Monoclinic W5S8 from first principles

This crystal was modelled from Cr5Te8 (C2/m) by replacing Cr by W, then replacing Te by S.

We optimised the atoms and lattice with plane-wave r2SCAN in VASP, keeping the symmetry. For comparison we relaxed it with PBEsol (VASP) and the machine-learned potential PET-MAD-S 1.6.

Computing times, on virtual CPUs of a shared Intel Xeon server
Method | k-points | One run
r2SCAN (VASP) | 5×5×5 | 2.4 min on 6 CPUs
PBEsol (VASP) | 5×5×5 | 3 min on 2 CPUs
PET-MAD-S 1.6 | n/a | under 1 s on 1 CPU
One run is the wall time to compute the 13-atom cell from scratch, at fixed geometry with those k-points, plus any analysis of its bands, orbitals and charges, which differs between methods.

A machine-learned potential finds that this structure, once disturbed, distorts and gains at least 6 meV per atom. The formation energy's elemental references include the S8 molecule. The density of states is a broadened average over interpolated bands, and can be 20% or more from the value at the Fermi level itself.

data_W5S8
_symmetry_space_group_name_H-M 'C2/m'
_symmetry_Int_Tables_number 12
_cell_length_a 11.351
_cell_length_b 6.874
_cell_length_c 7.999
_cell_angle_alpha 90
_cell_angle_beta 133.97
_cell_angle_gamma 90
loop_
_atom_site_label
_atom_site_fract_x
_atom_site_fract_y
_atom_site_fract_z
W1 0 0.2951 0.5
W2 0.2949 0 0.5159
W3 0 0 0
S1 0.4166 0 0.1952
S2 0.203 0.2567 0.2446
S3 0.0076 0 0.7029

Property | Method and value
Formation energy (eV/atom) | r2SCAN gives −0.610, PBEsol gives −0.611, PET-MAD-S 1.6 gives −0.691
Volume per atom (Å³) | r2SCAN gives 17.27, PBEsol gives 16.72, PET-MAD-S 1.6 gives 17.17
Density of states within 0.4 eV of E_F (states/eV per atom) | r2SCAN gives 0.48, PBEsol gives 0.51

It has no band gap in r2SCAN, and the states at the Fermi level are mainly W d.

At 0 K, PET-MAD-S 1.6 finds it unstable, with imaginary vibration at the zone centre (down to 80i cm⁻¹).